Computed properties of Sc3Fe2RuSi3 (Amm2)

This crystal was derived from ScRuSi (P-62m) by replacing 66.7% of the Ru by Fe in an ordered pattern.

VASP relaxed the cell in PBEsol, with PBE PAW potentials (Si, Sc_sv, Fe, Ru_pv), a 450 eV cutoff, Gaussian smearing of 0.1 eV. That geometry also served for r2SCAN+SOC (VASP) and OFR2 (VASP). A copy was also relaxed with r2SCAN (VASP).

Computing times, on virtual CPUs of a shared Intel Xeon server
Method | k-points | One run
PBEsol (VASP) | 5×5×9 | not given
r2SCAN+SOC (VASP) | 5×5×9 | not given
r2SCAN (VASP) | 5×5×9 | not given
OFR2 (VASP) | 5×5×9 | not given
PBEsol+DMFT (w2dynamics) | 10×6×6 | 9.2 min on 8 CPUs
One run is the wall time to compute the 9-atom cell from scratch, at fixed geometry with those k-points, plus any analysis of its bands, orbitals and charges, which differs between methods. DMFT's k-points and times are for primitive cells, which can have fewer atoms, and one run covers its bands and all the iterations of its loop.

Optical values are for the mean permittivity over polarisations, from direct transitions, broadened by 0.1 eV or more, and lack excitons, local fields and phonons. They have a k-mesh of their own (8×8×12), which can leave them a few per cent off. Free electrons have Gaussian fillings of 0.2 eV here, and an assumed damping of 0.1 eV. In tests on known metals, the reflectance of orange or red light was typically 5 points off, but up to 30 in coloured ones such as copper and gold. In tests on known crystals, the index and extinction at 193 nm were typically 0.1 off, and at times 0.6. OFR2 is an orbital-free form of r2SCAN, made for metals, which takes the density's Laplacian in place of the kinetic energy density. The density of states is a broadened average over interpolated bands, and can be 20% or more from the value at the Fermi level itself. The spins were started parallel, and another order may lie lower.

{"space_group": "Amm2 (No. 38)", "abc_angstrom": [3.382, 11.446, 6.714], "angles": [90, 90, 90], "sites": [["Si", "2a", 0, 0, 0.9882], ["Si", "4e", 0.5, 0.3307, 0.004], ["Sc", "4d", 0, 0.2012, 0.2047], ["Sc", "2a", 0, 0, 0.5987], ["Fe", "4e", 0.5, 0.3753, 0.3743], ["Ru", "2b", 0.5, 0, 0.247]]}

Formation energy (eV/atom): PBEsol gives −0.775
Spin moment per atom (μB): PBEsol gives 0.06, r2SCAN+SOC gives 0.15, r2SCAN gives 0.48, OFR2 gives 0.07
Volume per atom (Å³): PBEsol gives 14.44
Reflectance at 589 nm (%): PBEsol gives 51.4, OFR2 gives 49.8
Refractive index at 589 nm: PBEsol gives 4.01, OFR2 gives 4.09
Extinction coefficient at 193 nm: PBEsol gives 2.11, OFR2 gives 2.09
Density of states within 0.4 eV of E_F (states/eV per atom): PBEsol gives 0.59, r2SCAN+SOC gives 0.59, r2SCAN gives 0.64, OFR2 gives 0.53

It has no band gap in PBEsol, and the states at the Fermi level are mainly Fe d and Sc d. Dynamical mean-field theory (PBEsol+DMFT in w2dynamics; U = 6.6 eV and J = 0.82 eV on Fe d; U = 4.7 eV and J = 0.62 eV on Ru d) describes the paramagnet at 600 K. Such results depend on U and J. The paramagnet is a Fermi liquid. It has a mass enhancement of 1.5 and no large unscreened d moment.